Cubic Ag4SnBi from first principles

The starting structure is a calculated one from the Alexandria database (agm001169826).

Structure relaxed by r2SCAN in our DFT code. Also run on that structure: RPA@r2SCAN (VASP). Relaxed separately: the hybrid HSE06 (our DFT code) and PBEsol (our DFT code).

Computing times, on virtual CPUs of a shared AMD EPYC server
Method | k-points | One run
r2SCAN (our DFT code) | 8×8×8 | 52 s on 1 CPU
r2SCAN (VASP) | 8×8×8 | not given
PBEsol (our DFT code) | 8×8×8 | 34 s on 1 CPU
SCAN (GPAW) | 8×8×8 | not given
TM (VASP) | 8×8×8 | not given
HSE06 (our DFT code) | 7×7×7 | 66 s on 6 CPUs
RPA@r2SCAN (VASP) | n/a | not given
One run is the wall time to compute the 6-atom cell from scratch, at fixed geometry with those k-points, plus any analysis of its bands, orbitals and charges, which differs between methods. The RPA's time for a cell covers about twenty starts of its program, on the primitive cell and several k-meshes, which count as one run.

The RPA's numerical error is about 5 meV per atom in a crystal with a clear gap and 15 in one without, or at times three times that, so it doesn't resolve smaller differences. HSE06 tends to make a metal's bands too wide and its moments too large, so a GGA is often nearer to measurement. The density of states is a broadened average over interpolated bands, and can be 20% or more from the value at the Fermi level itself.

The crystal is cubic (F-43m). Its primitive cell in extended XYZ format, in Å:
6
Lattice="0 3.991 3.991 3.991 0 3.991 3.991 3.991 0" pbc="T T T"
Ag 4.99 2.992 4.99
Ag 4.99 4.99 2.992
Ag 2.992 2.992 2.992
Ag 2.992 4.99 4.99
Sn 0 0 0
Bi 5.987 5.987 5.987

Property | r2SCAN | HSE06 | PBEsol | RPA@r2SCAN
Formation energy (eV/atom) | 0.116 | 0.070 | 0.030 | 0.075
Volume per atom (Å³) | 21.19 | 21.43 | 20.39 | n/a
Bulk modulus (GPa) | n/a | 71 | 87 | n/a
Density of states at E_F (states/eV per atom) | 0.36 | 0.42 | 0.36 | n/a
Highest phonon at Γ (cm⁻¹) | 206 | 204 | 223 | n/a

It has no band gap in r2SCAN. It has none in HSE06 either.

At 0 K, r2SCAN finds no imaginary vibration at the zone centre, though PBEsol finds a vibration that is very soft or unstable. In r2SCAN it is unstable against its elements.